Tetragonal LaBi2 from first principles

This crystal was derived from LaBi2 (Cmcm; itself a constructed crystal) by relaxing it anew from a structure of space group P4/nmm.

PBEsol: plane-wave DFT (VASP), gave the structure
SevenNet-l3i5: machine-learned potential, relaxed for itself

Computing times, on virtual CPUs of a shared Intel Xeon server
Method | k-points | One run
PBEsol (VASP) | 8×8×4 | not given
r2SCAN (GPAW) | 8×8×4 | 7.4 min on 6 CPUs
SevenNet-l3i5 | n/a | under 1 s on 1 CPU
One run is the wall time to compute the 6-atom cell from scratch, at fixed geometry with those k-points, plus any analysis of its bands, orbitals and charges, which differs between methods.

The density of states is a broadened average over interpolated bands, and can be 20% or more from the value at the Fermi level itself.

Method | Formation energy (eV/atom) | Volume per atom (Å³) | Density of states at E_F (states/eV per atom)
PBEsol | −0.691 | 31.80 | 0.81
SevenNet-l3i5 | −0.683 | 34.19 | n/a

It has no band gap in PBEsol, and the states at the Fermi level are mainly Bi p.

At 0 K, SevenNet-l3i5 finds a vibration that is very soft or unstable. In PBEsol another structure, of space group Cmcm, lies 89 meV/atom lower.

{"space_group": "P4/nmm (No. 129, origin choice 1)", "abc_angstrom": [4.651, 4.651, 8.818], "angles": [90, 90, 90], "sites": [["La", "2c", 0.5, 0, 0.3025], ["Bi", "2a", 0, 0, 0], ["Bi", "2c", 0, 0.5, 0.3271]]}